Relaxed structures: MgZrIrCo

Biaxial strain was applied to MgZrIrCo in the (110) plane. Positive strain is tensile. The atoms and the rest of the lattice relaxed, so that the only stress is the imposed one.

MgZrIrCo (F-43m), relaxed in HSE06:
{"group": "F-43m", "cell": {"a": 6.261}, "sites": [["Co", "4c", 0.25, 0.25, 0.25], ["Ir", "4d", 0.25, 0.25, 0.75], ["Mg", "4a", 0, 0, 0], ["Zr", "4b", 0, 0, 0.5]]}

MgZrIrCo (F-43m), relaxed in HSE12:
{"group": "F-43m", "cell": {"a": 6.254}, "sites": [["Co", "4c", 0.25, 0.25, 0.25], ["Ir", "4d", 0.25, 0.25, 0.75], ["Mg", "4a", 0, 0, 0], ["Zr", "4b", 0, 0, 0.5]]}

MgZrIrCo (F-43m), -1.5% biaxial strain in the (110) plane, relaxed in r2SCAN:
{"group": "Imm2", "cell": {"a": 4.373, "b": 4.49, "c": 6.185}, "sites": [["Co", "2b", 0, 0.5, 0.2502], ["Ir", "2b", 0, 0.5, 0.7496], ["Mg", "2a", 0, 0, 0.9992], ["Zr", "2a", 0, 0, 0.5011]]}

MgZrIrCo (F-43m), -1.5% biaxial strain in the (110) plane, relaxed in PBEsol:
{"group": "Imm2", "cell": {"a": 4.349, "b": 4.469, "c": 6.15}, "sites": [["Co", "2b", 0, 0.5, 0.7499], ["Ir", "2b", 0, 0.5, 0.2505], ["Mg", "2a", 0, 0, 0.0009], ["Zr", "2a", 0, 0, 0.4987]]}

MgZrIrCo (F-43m), -1.5% biaxial strain in the (110) plane, relaxed in HSE06:
{"group": "Imm2", "cell": {"a": 4.361, "b": 4.469, "c": 6.167}, "sites": [["Co", "2b", 0, 0.5, 0.2503], ["Ir", "2b", 0, 0.5, 0.7496], ["Mg", "2a", 0, 0, 0.9993], ["Zr", "2a", 0, 0, 0.5009]]}

MgZrIrCo (F-43m), -1.5% biaxial strain in the (110) plane, relaxed in HSE12:
{"group": "Imm2", "cell": {"a": 4.356, "b": 4.462, "c": 6.16}, "sites": [["Co", "2b", 0, 0.5, 0.7497], ["Ir", "2b", 0, 0.5, 0.2504], ["Mg", "2a", 0, 0, 0.0007], ["Zr", "2a", 0, 0, 0.4992]]}

MgZrIrCo (F-43m), +1.5% biaxial strain in the (110) plane, relaxed in r2SCAN:
{"group": "Imm2", "cell": {"a": 4.39, "b": 4.506, "c": 6.373}, "sites": [["Co", "2b", 0, 0.5, 0.7499], ["Ir", "2b", 0, 0.5, 0.2503], ["Mg", "2a", 0, 0, 0.0008], ["Zr", "2a", 0, 0, 0.499]]}

MgZrIrCo (F-43m), +1.5% biaxial strain in the (110) plane, relaxed in PBEsol:
{"group": "Imm2", "cell": {"a": 4.36, "b": 4.481, "c": 6.337}, "sites": [["Co", "2b", 0, 0.5, 0.75], ["Ir", "2b", 0, 0.5, 0.2503], ["Mg", "2a", 0, 0, 0.001], ["Zr", "2a", 0, 0, 0.4987]]}

MgZrIrCo (F-43m), +1.5% biaxial strain in the (110) plane, relaxed in HSE06:
{"group": "Imm2", "cell": {"a": 4.384, "b": 4.494, "c": 6.355}, "sites": [["Co", "2b", 0, 0.5, 0.7498], ["Ir", "2b", 0, 0.5, 0.2503], ["Mg", "2a", 0, 0, 0.0007], ["Zr", "2a", 0, 0, 0.4992]]}

MgZrIrCo (F-43m), +1.5% biaxial strain in the (110) plane, relaxed in HSE12:
{"group": "Imm2", "cell": {"a": 4.384, "b": 4.489, "c": 6.348}, "sites": [["Co", "2b", 0, 0.5, 0.7498], ["Ir", "2b", 0, 0.5, 0.2503], ["Mg", "2a", 0, 0, 0.0007], ["Zr", "2a", 0, 0, 0.4993]]}

MgZrIrCo (F-43m), +3% biaxial strain in the (110) plane, relaxed in r2SCAN:
{"group": "Imm2", "cell": {"a": 4.337, "b": 4.573, "c": 6.467}, "sites": [["Co", "2b", 0, 0.5, 0.7499], ["Ir", "2b", 0, 0.5, 0.2505], ["Mg", "2a", 0, 0, 0.0017], ["Zr", "2a", 0, 0, 0.4979]]}

MgZrIrCo (F-43m), +3% biaxial strain in the (110) plane, relaxed in PBEsol:
{"group": "Imm2", "cell": {"a": 4.303, "b": 4.547, "c": 6.431}, "sites": [["Co", "2b", 0, 0.5, 0.7502], ["Ir", "2b", 0, 0.5, 0.2505], ["Mg", "2a", 0, 0, 0.002], ["Zr", "2a", 0, 0, 0.4974]]}

MgZrIrCo (F-43m), +3% biaxial strain in the (110) plane, relaxed in HSE06:
{"group": "Imm2", "cell": {"a": 4.342, "b": 4.56, "c": 6.449}, "sites": [["Co", "2b", 0, 0.5, 0.7497], ["Ir", "2b", 0, 0.5, 0.2504], ["Mg", "2a", 0, 0, 0.0014], ["Zr", "2a", 0, 0, 0.4985]]}

MgZrIrCo (F-43m), +3% biaxial strain in the (110) plane, relaxed in HSE12:
{"group": "Imm2", "cell": {"a": 4.343, "b": 4.555, "c": 6.442}, "sites": [["Co", "2b", 0, 0.5, 0.2504], ["Ir", "2b", 0, 0.5, 0.7496], ["Mg", "2a", 0, 0, 0.9987], ["Zr", "2a", 0, 0, 0.5013]]}

MgZrIrCo (F-43m), +3% biaxial strain in the (110) plane, other dimensions held, relaxed in r2SCAN:
{"group": "Imm2", "cell": {"a": 4.44, "b": 4.573, "c": 6.467}, "sites": [["Co", "2b", 0, 0.5, 0.75], ["Ir", "2b", 0, 0.5, 0.2502], ["Mg", "2a", 0, 0, 0.0008], ["Zr", "2a", 0, 0, 0.4989]]}

MgZrIrCo (F-43m), +3% biaxial strain in the (110) plane, other dimensions held, relaxed in PBEsol:
{"group": "Imm2", "cell": {"a": 4.415, "b": 4.547, "c": 6.431}, "sites": [["Co", "2b", 0, 0.5, 0.7502], ["Ir", "2b", 0, 0.5, 0.2502], ["Mg", "2a", 0, 0, 0.0009], ["Zr", "2a", 0, 0, 0.4987]]}

MgZrIrCo (F-43m), +3% biaxial strain in the (110) plane, other dimensions held, relaxed in HSE06:
{"group": "Imm2", "cell": {"a": 4.427, "b": 4.56, "c": 6.449}, "sites": [["Co", "2b", 0, 0.5, 0.7499], ["Ir", "2b", 0, 0.5, 0.2501], ["Mg", "2a", 0, 0, 0.0008], ["Zr", "2a", 0, 0, 0.4992]]}

MgZrIrCo (F-43m), +3% biaxial strain in the (110) plane, other dimensions held, relaxed in HSE12:
{"group": "Imm2", "cell": {"a": 4.422, "b": 4.555, "c": 6.442}, "sites": [["Co", "2b", 0, 0.5, 0.2502], ["Ir", "2b", 0, 0.5, 0.7498], ["Mg", "2a", 0, 0, 0.9993], ["Zr", "2a", 0, 0, 0.5007]]}
